Monoclinic Ge2SnSSe5 from first principles

This crystal was built from Hf2SnSSe5 (Cm; itself made from HfSe2 by substitution) by replacing Hf by Ge.

Method
The geometry is from r2SCAN+D3(BJ) (VASP, 500 eV cutoff) under symmetry constraints. Single-point runs followed with the hybrid HSE06+D3(BJ) (VASP). Values from rev-vdW-DF2 (VASP) follow a separate relaxation.

Computing times, on virtual CPUs of a shared Intel Xeon server
Method | k-points | One run
r2SCAN+D3(BJ) (VASP) | 6×6×6 | 3.2 min on 4 CPUs
rev-vdW-DF2 (VASP) | 6×6×6 | 3 min on 4 CPUs
SCAN+rVV10 (VASP) | 6×6×6 | 3 min on 8 CPUs
HSE06+D3(BJ) (VASP) | 4×4×3 | 12 min on 16 CPUs
One run is the wall time to compute the 9-atom cell from scratch, at fixed geometry with those k-points, plus any analysis of its bands, orbitals and charges, which differs between methods.

The formation energy's elemental references include the S8 molecule.

Structure
data_Ge2SnSSe5
_symmetry_space_group_name_H-M 'Cm'
_symmetry_Int_Tables_number 8
_cell_length_a 6.318
_cell_length_b 10.914
_cell_length_c 6.159
_cell_angle_alpha 90
_cell_angle_beta 90.68
_cell_angle_gamma 90
loop_
_atom_site_label
_atom_site_fract_x
_atom_site_fract_y
_atom_site_fract_z
S1 0.0196 0 0.2261
Se1 0.4937 0.1749 0.2498
Se2 0.3386 0.3258 0.756
Se3 0.317 0 0.7546
Sn1 0.6705 0 0.0047
Ge1 0.1642 0.1635 0.0015

Sn has 1 S at 2.58 and 5 Se at 2.67 to 2.70 Å; Ge has 1 S at 2.44 and 5 Se at 2.54 to 2.58 Å.

Properties
Band gap (eV): r2SCAN+D3(BJ) gives 0.46, HSE06+D3(BJ) gives 0.84, rev-vdW-DF2 gives 0.04
Formation energy (eV/atom): r2SCAN+D3(BJ) gives −0.273, rev-vdW-DF2 gives −0.214
Volume per atom (Å³): r2SCAN+D3(BJ) gives 23.59, rev-vdW-DF2 gives 23.68

In r2SCAN+D3(BJ) the gap is indirect; the valence edge is mainly Se p; the conduction edge is mainly Se p and Ge s.